Trigonal GaZn2Ge from first principles

GaZn2Ge was built from GaAl2Ge (R3m) by replacing Al by Zn.

Method
Structure relaxed by r2SCAN in our DFT code. Relaxed separately: PBEsol (our DFT code).

Computing times, on virtual CPUs of a shared AMD EPYC server
Method | k-points | One run
r2SCAN (our DFT code) | 11×11×11 | 58 s on 1 CPU
r2SCAN (GPAW) | 11×11×11 | not given
PBEsol (our DFT code) | 11×11×11 | 39 s on 1 CPU
TM (VASP) | 11×11×11 | not given
r2SCAN+SOC (our DFT code) | 11×11×11 | 2.4 min on 1 CPU
HISS (our DFT code) | 9×9×9 | 37 s on 6 CPUs
HSE06 (our DFT code) | 9×9×9 | 35 s on 6 CPUs
One run is the wall time to compute the 4-atom cell from scratch, at fixed geometry with those k-points, plus any analysis of its bands, orbitals and charges, which differs between methods.

A machine-learned potential finds that this structure, once disturbed, distorts and gains at least 29 meV per atom. The plasma energy is the unscreened one, from the bands' slopes on the Fermi surface, which was sampled on a fine grid of its own, and not on the k-mesh. It is not the plasmon's energy, which is shifted by transitions between bands. Among metals that have been measured, Drude fits to optical data mostly come within 10% of such values for simple and noble metals. They are up to about 40% lower for transition metals and their compounds, and lower still for strongly correlated ones. The mean over directions is a root mean square. The product ρλ of resistivity and mean free path follows from the Fermi surface alone, which was sampled on a fine grid of its own, and not on the k-mesh. It assumes one mean free path λ for all electrons, and gives neither ρ nor λ by itself. The smaller it is, the less resistivity a thin film's or wire's surfaces add. As a guide to real films it is rough: among metals that have been measured, fits to resistivity against thickness match it for some, and are larger for most, at times tenfold. The mean over directions is a harmonic one, and can be far from the value in any one direction: here the values in the basal plane and along c differ by a factor of up to 1.8.

Structure
Trigonal, R3m (No. 160, hexagonal axes), with a = 4.023 Å, c = 15.339 Å
Zn 3a (0, 0, 0.5848), 3a (0, 0, 0.4147)
Ga 3a (0, 0, 0.9972)
Ge 3a (0, 0, 0.1698)

Stability
At 0 K, PBEsol finds almost no stiffness against one strain. In r2SCAN it is unstable against its elements.

Properties
Method | Formation energy (eV/atom) | Volume per atom (Å³) | Drude plasma energy (mean over directions), in eV | Resistivity times mean free path, ρλ (mean over directions), in 10⁻¹⁶ Ω m²
r2SCAN | 0.193 | 17.92 | 9.12 | 7.69
PBEsol | 0.150 | 17.61 | 8.90 | 7.90

It has no band gap in r2SCAN. It has none in HISS or HSE06 either.